Trigonal MgLa2SiS6 from first principles

MgLa2SiS6 was built from MgLa2SiO6 (R-3) by replacing O by S.

Method
VASP relaxed the cell in r2SCAN, with PBE PAW potentials (Mg, Si, S, La), a 520 eV cutoff, Gaussian smearing of 0.02 eV. A copy was also relaxed with the hybrid HSE06 (VASP), PBEsol (Quantum ESPRESSO) and the machine-learned potential SevenNet-0.

Computing times, on virtual CPUs of a shared Intel Xeon server
Method | k-points | One run
r2SCAN (VASP) | 5×5×5 | not given
PBEsol (Quantum ESPRESSO) | 5×5×5 | 2.6 min on 4 CPUs
rSCAN (Quantum ESPRESSO) | 5×5×5 | 5.9 min on 8 CPUs
HSE06 (VASP) | 3×3×3 | not given
SevenNet-0 | n/a | under 1 s on 1 CPU
One run is the wall time to compute the 10-atom cell from scratch, at fixed geometry with those k-points, plus any analysis of its bands, orbitals and charges, which differs between methods. Semilocal runs correct the energies, forces and stresses of HSE06 (VASP) for a coarse k-mesh, and a single run's time leaves them out.

The formation energy's elemental references include the S8 molecule. The HSE06 k-mesh is coarse, which can put its gap about 0.05 eV off.

Properties
Band gap (eV): r2SCAN gives 1.65, HSE06 gives 2.20, PBEsol gives 1.30
Formation energy (eV/atom): r2SCAN gives −1.697, HSE06 gives −1.602, PBEsol gives −1.533, SevenNet-0 gives −1.428
Volume per atom (Å³): r2SCAN gives 20.82, HSE06 gives 20.64, PBEsol gives 20.21, SevenNet-0 gives 21.26
Bulk modulus (GPa): r2SCAN gives 69, PBEsol gives 71, SevenNet-0 gives 61
Harmonic-mean electron mass (m_e): r2SCAN gives 0.823
Harmonic-mean hole mass (m_e): r2SCAN gives 0.58
Shear modulus (GPa): r2SCAN gives 19, PBEsol gives 19, SevenNet-0 gives 12

In r2SCAN the gap is direct; the valence edge is mainly S p. GAM in the program VASP disagrees on the harmonic-mean electron mass, giving 1.574 m_e.

Stability
At 0 K, SevenNet-0 finds it unstable, with imaginary vibration in a supercell of 80 atoms (down to 29i cm⁻¹).

Structure
The crystal is trigonal, R-3 (No. 148, hexagonal axes), with a = 6.827 Å, c = 15.469 Å. Its sites are S 18f (0.2624, 0.3596, 0.0828); Mg 3a (0, 0, 0); Si 3b (0, 0, 1/2); La 6c (0, 0, 0.2551). La has 6 S at 2.85 to 3.13 Å; Mg has 6 S at 2.55 Å; Si has 6 S at 2.30 Å.